Computed properties of Bi3CuSiSe7 (P63)

Bi3CuSiSe7 was modelled from La3CuSiSe7 (P63) by replacing La by Bi.

How was it computed?
PBEsol: plane-wave DFT (VASP), gave the structure
HSE06: hybrid DFT (VASP), at the PBEsol geometry
PET-MAD-S 1.6+D3(BJ): machine-learned potential, relaxed for itself
r2SCAN: meta-GGA DFT (GPAW), at the PBEsol geometry

Computing times, on virtual CPUs of a shared Intel Xeon server
Method | k-points | One run
PBEsol (VASP) | 2×2×3 | not given
r2SCAN (GPAW) | 2×2×3 | 31 min on 8 CPUs
PBE0 (VASP) | 1×1×2 | not given
HSE06 (VASP) | 1×1×2 | not given
PET-MAD-S 1.6+D3(BJ) | n/a | under 1 s on 1 CPU
One run is the wall time to compute the 24-atom cell from scratch, at fixed geometry with those k-points, plus any analysis of its bands, orbitals and charges, which differs between methods.

Spin-orbit coupling is left out of the properties listed below, though the crystal holds Bi.

Where are the atoms?
Hexagonal, P63 (No. 173), with a = 10.645 Å, c = 5.998 Å
Si 2b (1/3, 2/3, 0.426)
Cu 2a (0, 0, 0.457)
Se 2b (2/3, 1/3, 0.299), 6c (0.1626, 0.2552, 0.484), 6c (0.1038, 0.5232, 0.281)
Bi 6c (0.2107, 0.3623, 0.038)

Si has 4 Se at 2.24 to 2.31 Å.

What does the calculation predict?
Property | Method and value
Band gap (eV) | PBEsol gives 0.96, HSE06 gives 1.70, r2SCAN gives 1.27
Formation energy (eV/atom) | PBEsol gives −0.332, PET-MAD-S 1.6+D3(BJ) gives −0.395
Volume per atom (Å³) | PBEsol gives 24.53, PET-MAD-S 1.6+D3(BJ) gives 25.21
Bulk modulus (GPa) | PET-MAD-S 1.6+D3(BJ) gives 29
Harmonic-mean electron mass (m_e) | PBEsol gives 0.261, r2SCAN gives 0.296

In PBEsol the gap is indirect; the valence edge is mainly Se p and Cu d. PBE0 typically makes a semiconductor's gap 0.5 eV too wide. The hybrid PBE0 in the program VASP disagrees on the band gap, giving 2.59 eV.

What is known of its stability?
At 0 K, PET-MAD-S 1.6+D3(BJ) finds no imaginary vibration in a supercell of 48 atoms.